Relaxed structures: MgPdGa

Films of MgPdGa with (10-10) faces were cut to different thicknesses. Each has the bulk's composition, and bare surfaces. Indices refer to the conventional cell of the ordered crystal (P-62m). The in-plane lattice was held at the bulk's, and all atoms relaxed.

The (10-10) surface of MgPdGa (P-62m), 8.5 Å film, relaxed in r2SCAN:
12
Lattice="7.3862 0 0 0 3.0834 0 0 0 19.3801" pbc="T T F"
Ga 1.585 1.542 6.417
Pd 3.618 0 6.645
Mg 6.53 0 6.624
Ga 4.761 1.542 8.295
Pd 0.03 1.542 8.679
Mg 2.276 0 8.954
Mg 5.969 0 10.426
Pd 3.723 1.542 10.701
Ga 1.067 1.542 11.085
Pd 7.311 0 12.735
Mg 2.837 0 12.756
Ga 5.278 1.542 12.963

The (10-10) surface of MgPdGa (P-62m), 8.5 Å film, relaxed in PBEsol:
12
Lattice="7.3667 0 0 0 3.0628 0 0 0 19.3801" pbc="T T F"
Ga 1.595 1.531 6.437
Mg 6.489 0 6.601
Pd 3.625 0 6.652
Ga 4.745 1.531 8.318
Pd 0.024 1.531 8.656
Mg 2.273 0 8.958
Mg 5.956 0 10.423
Pd 3.707 1.531 10.724
Ga 1.062 1.531 11.062
Pd 7.308 0 12.728
Mg 2.806 0 12.779
Ga 5.279 1.531 12.944

The (10-10) surface of MgPdGa (P-62m), 14.9 Å film, relaxed in r2SCAN:
21
Lattice="7.3862 0 0 0 3.0834 0 0 0 25.7602" pbc="T T F"
Ga 1.589 1.542 6.423
Mg 6.525 0 6.61
Pd 3.63 0 6.652
Ga 4.758 1.542 8.326
Pd 0.016 1.542 8.666
Mg 2.278 0 8.956
Mg 5.976 0 10.452
Pd 3.703 1.542 10.745
Ga 1.073 1.542 11.062
Mg 2.817 0 12.88
Pd 7.374 0 12.88
Ga 5.248 1.542 12.88
Ga 1.073 1.542 14.698
Pd 3.703 1.542 15.016
Mg 5.976 0 15.308
Mg 2.278 0 16.804
Pd 0.016 1.542 17.094
Ga 4.758 1.542 17.435
Pd 3.63 0 19.108
Mg 6.525 0 19.15
Ga 1.589 1.542 19.337

The (10-10) surface of MgPdGa (P-62m), 14.9 Å film, relaxed in PBEsol:
21
Lattice="7.3667 0 0 0 3.0628 0 0 0 25.7602" pbc="T T F"
Ga 1.597 1.531 6.445
Mg 6.49 0 6.596
Pd 3.634 0 6.662
Ga 4.744 1.531 8.347
Pd 0.01 1.531 8.659
Mg 2.27 0 8.964
Mg 5.965 0 10.458
Pd 3.692 1.531 10.755
Ga 1.065 1.531 11.062
Mg 2.806 0 12.88
Pd 7.357 0 12.88
Ga 5.238 1.531 12.88
Ga 1.065 1.531 14.699
Pd 3.692 1.531 15.005
Mg 5.965 0 15.302
Mg 2.27 0 16.796
Pd 0.01 1.531 17.101
Ga 4.744 1.531 17.413
Pd 3.634 0 19.098
Mg 6.49 0 19.164
Ga 1.597 1.531 19.316

The (10-10) surface of MgPdGa (P-62m), 21.3 Å film, relaxed in r2SCAN:
30
Lattice="7.3862 0 0 0 3.0834 0 0 0 32.1403" pbc="T T F"
Ga 1.594 1.542 6.418
Pd 3.631 0 6.635
Mg 6.521 0 6.6
Ga 4.754 1.542 8.317
Pd 0.014 1.542 8.652
Mg 2.28 0 8.951
Mg 5.978 0 10.448
Pd 3.706 1.542 10.743
Ga 1.072 1.542 11.052
Mg 2.815 0 12.873
Pd 7.383 0 12.88
Ga 5.251 1.542 12.878
Ga 1.066 1.542 14.724
Pd 3.689 1.542 15.007
Mg 5.978 0 15.305
Mg 2.285 0 16.835
Pd 7.382 1.542 17.133
Ga 4.759 1.542 17.416
Pd 3.69 0 19.26
Mg 6.508 0 19.267
Ga 1.557 1.542 19.262
Ga 4.765 1.542 21.088
Pd 0.013 1.542 21.397
Mg 2.285 0 21.692
Mg 5.973 0 23.19
Pd 3.707 1.542 23.488
Ga 1.06 1.542 23.823
Mg 2.828 0 25.541
Pd 7.324 0 25.505
Ga 5.287 1.542 25.722

The (10-10) surface of MgPdGa (P-62m), 21.3 Å film, relaxed in PBEsol:
30
Lattice="7.3667 0 0 0 3.0628 0 0 0 32.1403" pbc="T T F"
Ga 1.601 1.531 6.452
Mg 6.485 0 6.592
Pd 3.636 0 6.655
Ga 4.743 1.531 8.348
Pd 0.011 1.531 8.656
Mg 2.273 0 8.968
Mg 5.967 0 10.462
Pd 3.695 1.531 10.762
Ga 1.066 1.531 11.062
Mg 2.806 0 12.882
Pd 7.364 0 12.887
Ga 5.24 1.531 12.887
Ga 1.059 1.531 14.726
Pd 3.678 1.531 15.009
Mg 5.961 0 15.307
Mg 2.278 0 16.833
Pd 7.361 1.531 17.131
Ga 4.743 1.531 17.414
Pd 3.681 0 19.253
Mg 6.489 0 19.258
Ga 1.556 1.531 19.253
Ga 4.75 1.531 21.078
Pd 0.012 1.531 21.378
Mg 2.283 0 21.678
Mg 5.956 0 23.172
Pd 3.694 1.531 23.484
Ga 1.059 1.531 23.792
Mg 2.802 0 25.548
Pd 7.32 0 25.486
Ga 5.285 1.531 25.688
